Relaxed structures: WTe2

In a sheet of WTe2, a fraction x of the W atoms was replaced by Nb. Every composition used one cell of 12 atoms with 4 of these sites, and the atoms and the in-plane lattice relaxed.

A sheet of NbW3Te8, relaxed in r2SCAN (VASP):
12
Lattice="7.1516 0 0 -3.5758 6.1935 0 0 0 16.648" pbc="T T F"
Te -0.013 2.072 6.462
Te 3.589 2.072 6.462
Te -1.788 5.146 6.462
Te 1.788 5.161 6.644
Nb 1.788 1.032 8.324
W 5.364 1.178 8.324
W -0.126 4.056 8.324
W 3.702 4.056 8.324
Te 1.788 5.161 10.004
Te -0.013 2.072 10.186
Te 3.589 2.072 10.186
Te -1.788 5.146 10.186

A sheet of NbW3Te8, relaxed in PBEsol (GPAW):
12
Lattice="7.0049 0 0 -3.5024 6.0664 0 0 0 16.648" pbc="T T F"
Te -0.01 2.028 6.445
Te 3.512 2.028 6.445
Te -1.751 5.044 6.445
Te 1.751 5.055 6.643
Nb 1.751 1.011 8.324
W 5.254 1.165 8.324
W -0.133 3.967 8.324
W 3.636 3.967 8.324
Te 1.751 5.055 10.005
Te -0.01 2.028 10.203
Te 3.512 2.028 10.203
Te -1.751 5.044 10.203

A sheet of Nb3WTe8, relaxed in r2SCAN (VASP):
12
Lattice="7.3466 0 0 -3.6733 6.3624 0 0 0 16.6613" pbc="T T F"
Te 0 2.121 6.381
Te 3.673 2.141 6.566
Te -1.854 5.292 6.566
Te 1.854 5.292 6.566
Nb 1.725 1.125 8.331
Nb 5.622 1.125 8.331
Nb 0 4.112 8.331
W 3.673 4.242 8.331
Te 3.673 2.141 10.095
Te -1.854 5.292 10.095
Te 1.854 5.292 10.095
Te 0 2.121 10.28

A sheet of Nb3WTe8, relaxed in PBEsol (GPAW):
12
Lattice="7.115 0 0 -3.5575 6.1618 0 0 0 16.6613" pbc="T T F"
Te 0 2.054 6.35
Te 3.557 2.072 6.527
Te -1.794 5.126 6.527
Te 1.794 5.126 6.527
Nb 1.688 1.079 8.331
Nb 5.427 1.079 8.331
Nb 0 4.003 8.331
W 3.557 4.108 8.331
Te 3.557 2.072 10.134
Te -1.794 5.126 10.134
Te 1.794 5.126 10.134
Te 0 2.054 10.311
